Crystal record: Mn3Ru3In2C2 (P-4m2)

The starting structure is that of Mn3GaC (Pm-3m), with Ga replaced by In and half of the Mn replaced by Ru in one ordered arrangement.

We optimised the atoms and lattice with plane-wave PBEsol in Quantum ESPRESSO, keeping the symmetry. We then ran r2SCAN (VASP) on the result. For comparison we relaxed it with the machine-learned potential MACE-MPA-0.

Computing times, on virtual CPUs of a shared server
Method | k-points | One run
PBEsol (Quantum ESPRESSO) | 8×8×4 | 2.5 min on 16 CPUs
r2SCAN (VASP) | 8×8×4 | not given
MACE-MPA-0 | n/a | under 1 s on 1 CPU
One run is the wall time to compute the 10-atom cell from scratch, at fixed geometry with those k-points, plus any analysis of its bands, orbitals and charges, which differs between methods.

The density of states is a broadened average over interpolated bands, and can be 20% or more from the value at the Fermi level itself. The formation energy's elemental references include diamond-cubic C and antiferromagnetic fcc Mn. The spins were started parallel, and another order may lie lower.

Property | PBEsol | MACE-MPA-0 | r2SCAN
Formation energy (eV/atom) | 0.002 | 0.010 | n/a
Spin moment per atom (μB) | 0.59 | n/a | 0.90
Volume per atom (Å³) | 12.57 | 13.35 | n/a
Bulk modulus (GPa) | n/a | 159 | n/a
Density of states at E_F (states/eV per atom) | 0.67 | n/a | 0.74

It has no band gap in PBEsol, and the states at the Fermi level are mainly Mn d and Ru d.

At 0 K, MACE-MPA-0 finds no imaginary vibration in a supercell of 40 atoms. In PBEsol another ordering, of space group Pmmm, lies 10 meV/atom lower.

The crystal is tetragonal (P-4m2). Its primitive cell in fractional coordinates:
a, b, c = 3.975, 3.975, 7.956 Å; α, β, γ = 90°, 90°, 90°
C 0.5 0.5 0.2424
C 0.5 0.5 0.7576
Mn 0.5 0.5 0
Mn 0.5 0 0.2525
Mn 0 0.5 0.7475
Ru 0 0.5 0.2397
Ru 0.5 0.5 0.5
Ru 0.5 0 0.7603
In 0 0 0
In 0 0 0.5